Relaxed structures: Ti2HfS4Se2

Hydrostatic pressure was applied to Ti2HfS4Se2. The atoms and the lattice relaxed at each pressure.

Ti2HfS4Se2 (Cm), relaxed in LDA (SIESTA):
{"group": "Cm", "cell": {"a": 17.954, "b": 3.454, "c": 5.674, "beta": 90.06}, "sites": [["Hf", "2a", 0.4982, 0.5, 0.009], ["S", "2a", 0.0603, 0.5, 0.259], ["S", "2a", 0.2228, 0, 0.2466], ["S", "2a", 0.3843, 0.5, 0.2572], ["S", "2a", 0.4407, 0, 0.7508], ["Se", "2a", 0.114, 0, 0.7255], ["Se", "2a", 0.2785, 0.5, 0.7292], ["Ti", "2a", 0.1684, 0.5, 0.0112], ["Ti", "2a", 0.3328, 0, 0.0114]]}

Ti2HfS4Se2 (Cm), at 2 GPa, relaxed in r2SCAN+D3(BJ) (VASP):
{"group": "Cm", "cell": {"a": 18.164, "b": 3.498, "c": 5.692, "beta": 90.12}, "sites": [["Hf", "2a", 0.4983, 0.5, 0.0078], ["S", "2a", 0.0598, 0.5, 0.2553], ["S", "2a", 0.2229, 0, 0.2432], ["S", "2a", 0.3847, 0.5, 0.2538], ["S", "2a", 0.4407, 0, 0.7534], ["Se", "2a", 0.1145, 0, 0.7307], ["Se", "2a", 0.2785, 0.5, 0.7359], ["Ti", "2a", 0.1681, 0.5, 0.0089], ["Ti", "2a", 0.3325, 0, 0.0112]]}

Ti2HfS4Se2 (Cm), at 2 GPa, relaxed in rev-vdW-DF2 (VASP):
{"group": "Cm", "cell": {"a": 18.082, "b": 3.48, "c": 5.665, "beta": 90.07}, "sites": [["Hf", "2a", 0.4982, 0.5, 0.0081], ["S", "2a", 0.0601, 0.5, 0.2612], ["S", "2a", 0.2229, 0, 0.2486], ["S", "2a", 0.3844, 0.5, 0.2587], ["S", "2a", 0.4406, 0, 0.7475], ["Se", "2a", 0.1147, 0, 0.7252], ["Se", "2a", 0.2784, 0.5, 0.7295], ["Ti", "2a", 0.1683, 0.5, 0.0102], ["Ti", "2a", 0.3324, 0, 0.0109]]}

Ti2HfS4Se2 (Cm), at 2 GPa, relaxed in LDA (SIESTA):
{"group": "Cm", "cell": {"a": 17.803, "b": 3.425, "c": 5.54, "beta": 90.07}, "sites": [["Hf", "2a", 0.498, 0.5, 0.0086], ["S", "2a", 0.0602, 0.5, 0.2662], ["S", "2a", 0.223, 0, 0.2541], ["S", "2a", 0.3843, 0.5, 0.2644], ["S", "2a", 0.4406, 0, 0.7423], ["Se", "2a", 0.1141, 0, 0.7199], ["Se", "2a", 0.2785, 0.5, 0.7225], ["Ti", "2a", 0.1685, 0.5, 0.0114], ["Ti", "2a", 0.3329, 0, 0.0105]]}

Ti2HfS4Se2 (Cm), at 4 GPa, relaxed in r2SCAN+D3(BJ) (VASP):
{"group": "Cm", "cell": {"a": 18.029, "b": 3.472, "c": 5.573, "beta": 90.11}, "sites": [["Hf", "2a", 0.4982, 0.5, 0.0074], ["S", "2a", 0.0597, 0.5, 0.2614], ["S", "2a", 0.223, 0, 0.2495], ["S", "2a", 0.3847, 0.5, 0.2593], ["S", "2a", 0.4407, 0, 0.7464], ["Se", "2a", 0.1146, 0, 0.7257], ["Se", "2a", 0.2784, 0.5, 0.73], ["Ti", "2a", 0.1682, 0.5, 0.0097], ["Ti", "2a", 0.3325, 0, 0.0104]]}

Ti2HfS4Se2 (Cm), at 4 GPa, relaxed in rev-vdW-DF2 (VASP):
{"group": "Cm", "cell": {"a": 17.932, "b": 3.451, "c": 5.557, "beta": 90.07}, "sites": [["Hf", "2a", 0.4981, 0.5, 0.008], ["S", "2a", 0.06, 0.5, 0.2673], ["S", "2a", 0.223, 0, 0.2549], ["S", "2a", 0.3844, 0.5, 0.2644], ["S", "2a", 0.4406, 0, 0.7407], ["Se", "2a", 0.1147, 0, 0.7205], ["Se", "2a", 0.2783, 0.5, 0.7238], ["Ti", "2a", 0.1684, 0.5, 0.0104], ["Ti", "2a", 0.3325, 0, 0.01]]}

Ti2HfS4Se2 (Cm), at 4 GPa, relaxed in LDA (SIESTA):
{"group": "Cm", "cell": {"a": 17.665, "b": 3.398, "c": 5.46, "beta": 90.08}, "sites": [["Hf", "2a", 0.4979, 0.5, 0.008], ["S", "2a", 0.06, 0.5, 0.271], ["S", "2a", 0.2231, 0, 0.2593], ["S", "2a", 0.3844, 0.5, 0.2692], ["S", "2a", 0.4405, 0, 0.7362], ["Se", "2a", 0.1142, 0, 0.716], ["Se", "2a", 0.2784, 0.5, 0.7184], ["Ti", "2a", 0.1685, 0.5, 0.0118], ["Ti", "2a", 0.333, 0, 0.0102]]}

Ti2HfS4Se2 (Cm), at 8 GPa, relaxed in r2SCAN+D3(BJ) (VASP):
{"group": "Cm", "cell": {"a": 17.784, "b": 3.424, "c": 5.422, "beta": 90.08}, "sites": [["Hf", "2a", 0.4981, 0.5, 0.0072], ["S", "2a", 0.0596, 0.5, 0.2701], ["S", "2a", 0.2231, 0, 0.2584], ["S", "2a", 0.3846, 0.5, 0.2673], ["S", "2a", 0.4406, 0, 0.7366], ["Se", "2a", 0.1148, 0, 0.719], ["Se", "2a", 0.2783, 0.5, 0.722], ["Ti", "2a", 0.1683, 0.5, 0.0102], ["Ti", "2a", 0.3326, 0, 0.0092]]}

Ti2HfS4Se2 (Cm), at 8 GPa, relaxed in rev-vdW-DF2 (VASP):
{"group": "Cm", "cell": {"a": 17.66, "b": 3.397, "c": 5.427, "beta": 90.07}, "sites": [["Hf", "2a", 0.498, 0.5, 0.0074], ["S", "2a", 0.0599, 0.5, 0.2756], ["S", "2a", 0.2232, 0, 0.2633], ["S", "2a", 0.3844, 0.5, 0.272], ["S", "2a", 0.4405, 0, 0.731], ["Se", "2a", 0.1149, 0, 0.7141], ["Se", "2a", 0.2782, 0.5, 0.7165], ["Ti", "2a", 0.1684, 0.5, 0.011], ["Ti", "2a", 0.3326, 0, 0.009]]}

Ti2HfS4Se2 (Cm), at 8 GPa, relaxed in LDA (SIESTA):
{"group": "Cm", "cell": {"a": 17.417, "b": 3.349, "c": 5.353, "beta": 90.08}, "sites": [["Hf", "2a", 0.4979, 0.5, 0.007], ["S", "2a", 0.0598, 0.5, 0.2781], ["S", "2a", 0.2232, 0, 0.2665], ["S", "2a", 0.3845, 0.5, 0.276], ["S", "2a", 0.4404, 0, 0.7273], ["Se", "2a", 0.1144, 0, 0.7104], ["Se", "2a", 0.2783, 0.5, 0.7126], ["Ti", "2a", 0.1684, 0.5, 0.0124], ["Ti", "2a", 0.3331, 0, 0.0097]]}
